Computed properties of Hg2Zn2P2BrCl (P3m1)

This crystal was built from HgZnPBr (P3m1; itself made from CdZnS2 by substitution) by making a 1 + 1 superlattice of Br and Cl (0001) planes (on the ordered crystal's own axes).

Method
The geometry is from PBEsol (Quantum ESPRESSO, 45 Ry cutoff) under symmetry constraints. Values from the machine-learned potential MACE-MPA-0+D3(BJ) and r2SCAN (VASP) follow a separate relaxation.

Computing times, on virtual CPUs of a shared server
Method | k-points | One run
PBEsol (Quantum ESPRESSO) | 8×8×2 | 2.6 min on 4 CPUs
r2SCAN (VASP) | 8×8×2 | not given
MACE-MPA-0+D3(BJ) | n/a | under 1 s on 1 CPU
One run is the wall time to compute the 8-atom cell from scratch, at fixed geometry with those k-points, plus any analysis of its bands, orbitals and charges, which differs between methods.

The formation energy's elemental references include the Br2 molecule and orthorhombic P.

Structure
The crystal is trigonal (P3m1). Its primitive cell in POSCAR format:
Hg2Zn2P2BrCl
1.0
4.0024 0 0
-2.0012 3.4662 0
0 0 14.0131
P Zn Cl Br Hg
2 2 1 1 2
Direct
0.3333 0.6667 0.4487
0.3333 0.6667 0.9587
0 0 0.4671
0 0 0.9797
0 0 0.1664
0 0 0.6659
0.3333 0.6667 0.2776
0.3333 0.6667 0.7878

Stability
At 0 K, local-orbital LDA in the program SIESTA finds no imaginary vibration at the zone centre, though MACE-MPA-0+D3(BJ) finds a vibration that is very soft or unstable.

Properties
Property | PBEsol | MACE-MPA-0+D3(BJ) | r2SCAN
Formation energy (eV/atom) | −0.293 | −0.319 | n/a
Volume per atom (Å³) | 24.30 | 25.17 | 25.05

It has no band gap in PBEsol. Local-orbital revPBE+D3(BJ) in the program CP2K has no result, as it failed a test of convergence.